Relaxed structures: PtTe

One point defect at a time was put into PtTe: Te vacancy; Te interstitial; O interstitial. The perfect cell has 28 atoms. Its lattice was held, and the atoms relaxed.

A neutral Te vacancy in PtTe (R-3m), 28-atom cell, relaxed in r2SCAN+rVV10 (VASP):
{"group": "R3", "cell": {"a": 10.502, "c": 20.245}, "sites": [["Pt", "3a", 0, 0, 0.6552], ["Pt", "3a", 0, 0, 0.9166], ["Pt", "9b", 0.0472, 0.8011, 0.3201], ["Pt", "9b", 0.0549, 0.8163, 0.5812], ["Pt", "9b", 0.1396, 0.4287, 0.656], ["Pt", "9b", 0.1445, 0.4329, 0.9185], ["Te", "3a", 0, 0, 0.3706], ["Te", "9b", 0.0379, 0.8067, 0.051], ["Te", "9b", 0.0534, 0.8099, 0.8569], ["Te", "9b", 0.1437, 0.4203, 0.1883], ["Te", "9b", 0.1459, 0.4299, 0.3848]]}

A neutral Te interstitial in PtTe (R-3m), 28-atom cell, relaxed in r2SCAN+rVV10 (VASP):
29
Lattice="-3.9694 -4.5834 -6.7484 5.9541 -1.1459 -6.7484 1.9847 -5.7293 6.7484" pbc="T T T"
Te 2.322 -5.529 -11.311
Te 2.058 -7.96 -8.801
Te 4.053 -4.606 -8.832
Te 0.078 -4.533 -8.804
Pt 4.064 -6.865 -7.552
Pt 0.116 -6.781 -7.511
Pt 2.068 -3.486 -7.485
Te 4.259 -2.18 -6.279
Pt 4.063 -9.123 -6.066
Pt -1.904 -5.628 -6.094
Pt 2.093 -5.764 -5.965
Te 2.061 -8.052 -4.799
Te 0.053 -4.587 -4.772
Pt 2.458 -3.201 -4.662
Te 4.202 -5.095 -4.5
Te 0.074 -6.802 -2.091
Te 4.024 -6.913 -2.022
Te 2.172 -3.389 -2.01
Pt 0.156 -2.244 -0.909
Pt 0.12 -9.063 -0.805
Pt 2.079 -5.709 -0.847
Pt 5.999 -5.625 -0.794
Pt 0.136 -4.539 0.597
Pt 2.081 -7.978 0.714
Pt 4.021 -4.487 0.668
Te 0.102 -6.835 1.893
Te 2.038 -3.312 1.893
Te 3.693 -6.467 2.261
Te 2.109 -5.559 4.677

A neutral Te interstitial in PtTe (R-3m), 28-atom cell, relaxed in rev-vdW-DF2 (VASP):
29
Lattice="-3.9913 -4.6087 -6.707 5.9869 -1.1522 -6.707 1.9956 -5.7609 6.707" pbc="T T T"
Te 2.333 -5.553 -11.229
Te 2.073 -7.988 -8.773
Te 0.068 -4.562 -8.786
Te 4.087 -4.62 -8.792
Pt 4.093 -6.897 -7.502
Pt 0.122 -6.811 -7.461
Pt 2.071 -3.515 -7.446
Te 4.278 -2.185 -6.232
Pt -1.921 -5.662 -6.065
Pt 4.086 -9.167 -6.034
Pt 2.112 -5.793 -5.934
Te 2.076 -8.092 -4.745
Te 0.043 -4.63 -4.716
Pt 2.439 -3.239 -4.645
Te 4.24 -5.107 -4.464
Te 0.08 -6.843 -2.098
Te 4.051 -6.965 -2.028
Te 2.189 -3.417 -1.988
Pt 0.16 -2.256 -0.898
Pt 0.115 -9.116 -0.798
Pt 2.098 -5.754 -0.829
Pt 6.028 -5.641 -0.791
Pt 0.148 -4.567 0.59
Pt 2.089 -8.035 0.708
Pt 4.044 -4.502 0.659
Te 0.105 -6.874 1.909
Te 2.052 -3.327 1.918
Te 3.72 -6.505 2.245
Te 2.104 -5.587 4.634

A neutral O interstitial in PtTe (R-3m), 28-atom cell, relaxed in r2SCAN+rVV10 (VASP):
{"group": "R3", "cell": {"a": 10.502, "c": 20.245}, "sites": [["O", "3a", 0, 0, 0.3195], ["Pt", "3a", 0, 0, 0.5166], ["Pt", "3a", 0, 0, 0.7766], ["Pt", "9b", 0.052, 0.8135, 0.443], ["Pt", "9b", 0.0529, 0.8052, 0.1815], ["Pt", "9b", 0.1412, 0.4297, 0.5163], ["Pt", "9b", 0.1442, 0.4282, 0.7754], ["Te", "3a", 0, 0, 0.0463], ["Te", "3a", 0, 0, 0.2268], ["Te", "9b", 0.0457, 0.8078, 0.9108], ["Te", "9b", 0.0465, 0.8093, 0.7153], ["Te", "9b", 0.1413, 0.4308, 0.2453], ["Te", "9b", 0.1441, 0.4254, 0.0488]]}

A neutral O interstitial in PtTe (R-3m), 28-atom cell, relaxed in rev-vdW-DF2 (VASP):
{"group": "R3", "cell": {"a": 10.56, "c": 20.121}, "sites": [["O", "3a", 0, 0, 0.2457], ["Pt", "3a", 0, 0, 0.0505], ["Pt", "3a", 0, 0, 0.7901], ["Pt", "9b", 0.0443, 0.2368, 0.7176], ["Pt", "9b", 0.0494, 0.2383, 0.4582], ["Pt", "9b", 0.138, 0.72, 0.0526], ["Pt", "9b", 0.1474, 0.7194, 0.7903], ["Te", "3a", 0, 0, 0.3407], ["Te", "3a", 0, 0, 0.522], ["Te", "9b", 0.0435, 0.2357, 0.9873], ["Te", "9b", 0.0524, 0.2412, 0.1859], ["Te", "9b", 0.1409, 0.712, 0.322], ["Te", "9b", 0.1426, 0.713, 0.5193]]}
